Computed properties of Zr2Ta2Si3Ge (Pm)

This crystal was modelled from Ti2Ta2Si3Ge (Pm; itself made from TiSi by substitution) by replacing Ti by Zr.

We optimised the atoms and lattice with plane-wave PBE in our DFT code, keeping the symmetry. For comparison we relaxed it with the machine-learned potential PET-MAD-S 1.6.

Computing times, on virtual CPUs of a shared Intel Xeon (Granite Rapids) server
Method | k-points | One run
PBE (our DFT code) | 8×11×5 | 3 min on 1 CPU
MS2 (VASP) | 8×11×5 | not given
PET-MAD-S 1.6 | n/a | under 1 s on 1 CPU
One run is the wall time to compute the 8-atom cell from scratch, at fixed geometry with those k-points, plus any analysis of its bands, orbitals and charges, which differs between methods.

The density of states is a broadened average over interpolated bands, and can be 20% or more from the value at the Fermi level itself.

The crystal is monoclinic (Pm). Its primitive cell in extended XYZ format, in Å:
8
Lattice="4.8448 0 -0.0081 0 -3.6951 0 0.0135 0 -7.7523" pbc="T T T"
Si 1.832 0 -1.987
Si 4.65 -1.848 -2.056
Si 4.296 -1.848 -5.768
Zr 2.274 -1.848 -0.123
Zr 4.695 0 -7.691
Ge 2.163 0 -5.725
Ta 4.817 0 -3.999
Ta 2.429 -1.848 -3.705

Property | Method and value
Formation energy (eV/atom) | PBE gives −0.370, PET-MAD-S 1.6 gives −0.402
Volume per atom (Å³) | PBE gives 17.35, PET-MAD-S 1.6 gives 17.29
Bulk modulus (GPa) | PET-MAD-S 1.6 gives 142
Density of states within 0.4 eV of E_F (states/eV per atom) | PBE gives 0.49

It has no band gap in PBE, and the states at the Fermi level are mainly Zr d and Ta d.

At 0 K, PET-MAD-S 1.6 finds no imaginary vibration in a supercell of 32 atoms.